Crystal record: MgLaPd2Ge2 (P-3m1)

The starting structure is a calculated one from the Alexandria database (agm004751751).

Method
r2SCAN: meta-GGA DFT (our DFT code), gave the structure
HSE06: hybrid DFT (our DFT code), at the r2SCAN geometry
PBEsol: plane-wave DFT (our DFT code), relaxed for itself
SevenNet-l3i5: machine-learned potential, relaxed for itself

Computing times, on virtual CPUs of a shared AMD EPYC server
Method | k-points | One run
r2SCAN (our DFT code) | 9×9×5 | 40 s on 1 CPU
r2SCAN (VASP) | 9×9×5 | not given
PBEsol (our DFT code) | 9×9×5 | 28 s on 1 CPU
v2-sregTM (VASP) | 9×9×5 | not given
r2SCAN+SOC (our DFT code) | 9×9×5 | 89 s on 1 CPU
HSE06 (our DFT code) | 9×9×5 | 72 s on 6 CPUs
SevenNet-l3i5 | n/a | under 1 s on 1 CPU
PBEsol+DMFT (w2dynamics) | 10×10×6 | not given
One run is the wall time to compute the 6-atom cell from scratch, at fixed geometry with those k-points, plus any analysis of its bands, orbitals and charges, which differs between methods. DMFT's k-points and times are for primitive cells, which can have fewer atoms, and one run covers its bands and all the iterations of its loop.

HSE06 tends to make a metal's bands too wide and its moments too large, so a GGA is often nearer to measurement. The density of states is a broadened average over interpolated bands, and can be 20% or more from the value at the Fermi level itself.

Properties
Property | r2SCAN | HSE06 | PBEsol | SevenNet-l3i5
Formation energy (eV/atom) | −0.822 | n/a | −0.813 | −0.782
Volume per atom (Å³) | 19.47 | n/a | 18.95 | 19.65
Bulk modulus (GPa) | n/a | n/a | 102 | 89
Density of states at E_F (states/eV per atom) | 0.50 | 0.43 | 0.54 | n/a
Shear modulus (GPa) | n/a | n/a | 43 | 24
Debye temperature from elasticity (K) | n/a | n/a | 296 | 223
Highest phonon at Γ (cm⁻¹) | n/a | n/a | 277 | 223

It has no band gap in r2SCAN, and the states at the Fermi level are mainly Ge p and Pd d. It has none in HSE06 either. Dynamical mean-field theory (PBEsol+DMFT in w2dynamics; U = 5.1 eV and J = 0.7 eV on Pd d; no 4f states) describes the paramagnet at 600 K. Such results depend on U and J. The paramagnet is a Fermi liquid. It has a mass enhancement of 1.0 and no large unscreened d moment.

Stability
At 0 K, PBEsol finds no imaginary vibration at the zone centre.

Structure
The crystal is trigonal (P-3m1). Its primitive cell in POSCAR format:
MgLaPd2Ge2
1.0
4.3512 0 0
-2.1756 3.7682 0
0 0 7.1247
Mg Ge Pd La
1 2 2 1
Direct
0 0 0.5
0.3333 0.6667 0.7237
0.6667 0.3333 0.2763
0.3333 0.6667 0.3454
0.6667 0.3333 0.6546
0 0 0